AgInSbS4 (Imma)

The starting structure is a calculated one from the Alexandria database (agm005062954).

Method
r2SCAN: meta-GGA DFT (our DFT code), gave the structure
HSE06: hybrid DFT (our DFT code), relaxed for itself
PBEsol: plane-wave DFT (our DFT code), relaxed for itself
PET-OMat-S: machine-learned potential, relaxed for itself

Computing times, on virtual CPUs of a shared AMD EPYC server
Method | k-points | One run
r2SCAN (our DFT code) | 6×6×6 | 2 min on 1 CPU
r2SCAN (VASP) | 6×6×6 | not given
PBEsol (our DFT code) | 6×6×6 | 88 s on 1 CPU
r2SCAN+D3(BJ) (our DFT code) | 6×6×6 | 93 s on 2 CPUs
HSE06 (our DFT code) | 6×6×6 | 49 s on 12 CPUs
PET-OMat-S | n/a | under 1 s on 1 CPU
One run is the wall time to compute the 14-atom cell from scratch, at fixed geometry with those k-points, plus any analysis of its bands, orbitals and charges, which differs between methods.

The formation energy's elemental references include the S8 molecule. HSE06 tends to make a metal's bands too wide and its moments too large, so a GGA is often nearer to measurement. The density of states is a broadened average over interpolated bands, and can be 20% or more from the value at the Fermi level itself.

Structure
data_AgInSbS4
_symmetry_space_group_name_H-M 'Imma'
_symmetry_Int_Tables_number 74
_cell_length_a 7.622
_cell_length_b 7.694
_cell_length_c 11.077
_cell_angle_alpha 90
_cell_angle_beta 90
_cell_angle_gamma 90
loop_
_atom_site_label
_atom_site_fract_x
_atom_site_fract_y
_atom_site_fract_z
S1 0 0.0077 0.2415
S2 0.2329 0.25 0.0116
Ag1 0 0.25 0.619
In1 0 0 0
Sb1 0.25 0.25 0.25

Properties
Property | Method and value
Formation energy (eV/atom) | r2SCAN gives −0.421, HSE06 gives −0.336, PBEsol gives −0.337, PET-OMat-S gives −0.294
Volume per atom (Å³) | r2SCAN gives 23.20, HSE06 gives 23.16, PBEsol gives 22.59, PET-OMat-S gives 23.76
Bulk modulus (GPa) | PET-OMat-S gives 58
Density of states within 0.4 eV of E_F (states/eV per atom) | r2SCAN gives 0.31, HSE06 gives 0.28, PBEsol gives 0.31

It has no band gap in r2SCAN, and the states at the Fermi level are mainly S p and Sb s. It has none in HSE06 either.

Stability
At 0 K, PET-OMat-S finds no imaginary vibration at the zone centre.